Relaxed structures: Hf3Si2

Films of Hf3Si2 with (100) faces were cut to different thicknesses. Each has the bulk's composition, and bare surfaces. The in-plane lattice was held at the bulk's, and all atoms relaxed.

The (100) surface of Hf3Si2 (P4/mbm), 17.4 Å film, relaxed in r2SCAN:
25
Lattice="7.0054 0 0 0 3.6552 0 0 0 29.3856" pbc="T T F"
Hf 2.305 1.828 6.614
Si 4.291 0 6.852
Hf 6.997 0 7.655
Si 2.612 0 8.583
Hf 4.702 1.828 8.904
Hf 1.187 1.828 9.962
Si 6.13 0 10.312
Hf 3.501 0 11.204
Si 0.861 0 12.051
Hf 5.798 1.828 12.403
Hf 2.286 1.828 13.476
Si 4.372 0 13.831
Hf 0 0 14.693
Si 2.633 0 15.555
Hf 4.72 1.828 15.909
Hf 1.208 1.828 16.983
Si 6.144 0 17.335
Hf 3.504 0 18.182
Si 0.875 0 19.073
Hf 5.818 1.828 19.424
Hf 2.303 1.828 20.481
Si 4.393 0 20.803
Hf 0.008 0 21.731
Si 2.714 0 22.534
Hf 4.7 1.828 22.772

The (100) surface of Hf3Si2 (P4/mbm), 17.4 Å film, relaxed in PBEsol:
25
Lattice="6.9791 0 0 0 3.6058 0 0 0 29.3856" pbc="T T F"
Hf 2.272 1.803 6.636
Si 4.281 0 6.865
Hf 6.969 0 7.696
Si 2.606 0 8.601
Hf 4.688 1.803 8.923
Hf 1.188 1.803 9.975
Si 6.105 0 10.329
Hf 3.49 0 11.216
Si 0.861 0 12.061
Hf 5.773 1.803 12.414
Hf 2.273 1.803 13.477
Si 4.357 0 13.833
Hf 0 0 14.693
Si 2.622 0 15.553
Hf 4.706 1.803 15.909
Hf 1.206 1.803 16.972
Si 6.118 0 17.324
Hf 3.49 0 18.169
Si 0.874 0 19.056
Hf 5.792 1.803 19.41
Hf 2.291 1.803 20.463
Si 4.373 0 20.785
Hf 0.011 0 21.69
Si 2.698 0 22.521
Hf 4.707 1.803 22.749
